Relaxed structures: In2GaAl3P6

Biaxial strain was applied to In2GaAl3P6 in the (110) plane. Positive strain is tensile. The atoms and the rest of the lattice relaxed, so that the only stress is the imposed one.

In2GaAl3P6 (P-4m2), relaxed in PBEsol:
{"group": "P-4m2", "cell": {"a": 3.956, "c": 16.804}, "sites": [["Al", "1a", 0, 0, 0], ["Al", "2e", 0, 0, 0.3417], ["Ga", "1c", 0.5, 0.5, 0.5], ["In", "2f", 0.5, 0.5, 0.1709], ["P", "2g", 0, 0.5, 0.0781], ["P", "2g", 0, 0.5, 0.4207], ["P", "2g", 0, 0.5, 0.7363]]}

In2GaAl3P6 (P-4m2), -1% biaxial strain in the (110) plane, relaxed in PBEsol:
{"group": "C222", "cell": {"a": 5.539, "b": 5.652, "c": 16.636}, "sites": [["Al", "2a", 0, 0, 0], ["Al", "4i", 0, 0, 0.3417], ["Ga", "2c", 0, 0.5, 0.5], ["In", "4j", 0, 0.5, 0.171], ["P", "4k", 0.25, 0.25, 0.2638], ["P", "4k", 0.25, 0.25, 0.5793], ["P", "4k", 0.25, 0.25, 0.922]]}

In2GaAl3P6 (P-4m2), -2% biaxial strain in the (110) plane, relaxed in PBEsol:
{"group": "C222", "cell": {"a": 5.483, "b": 5.709, "c": 16.468}, "sites": [["Al", "2a", 0, 0, 0], ["Al", "4i", 0, 0, 0.3418], ["Ga", "2c", 0, 0.5, 0.5], ["In", "4j", 0, 0.5, 0.171], ["P", "4k", 0.25, 0.25, 0.264], ["P", "4k", 0.25, 0.25, 0.5793], ["P", "4k", 0.25, 0.25, 0.922]]}

In2GaAl3P6 (P-4m2), -3% biaxial strain in the (110) plane, relaxed in PBEsol:
{"group": "C222", "cell": {"a": 5.427, "b": 5.764, "c": 16.299}, "sites": [["Al", "2a", 0, 0, 0], ["Al", "4i", 0, 0, 0.3419], ["Ga", "2c", 0, 0.5, 0.5], ["In", "4j", 0, 0.5, 0.171], ["P", "4k", 0.25, 0.25, 0.2641], ["P", "4k", 0.25, 0.25, 0.5793], ["P", "4k", 0.25, 0.25, 0.9221]]}

In2GaAl3P6 (P-4m2), -3% biaxial strain in the (110) plane, other dimensions held, relaxed in PBEsol:
{"group": "C222", "cell": {"a": 5.427, "b": 5.595, "c": 16.299}, "sites": [["Al", "2a", 0, 0, 0], ["Al", "4i", 0, 0, 0.342], ["Ga", "2c", 0, 0.5, 0.5], ["In", "4j", 0, 0.5, 0.1711], ["P", "4k", 0.25, 0.25, 0.2642], ["P", "4k", 0.25, 0.25, 0.5792], ["P", "4k", 0.25, 0.25, 0.9221]]}
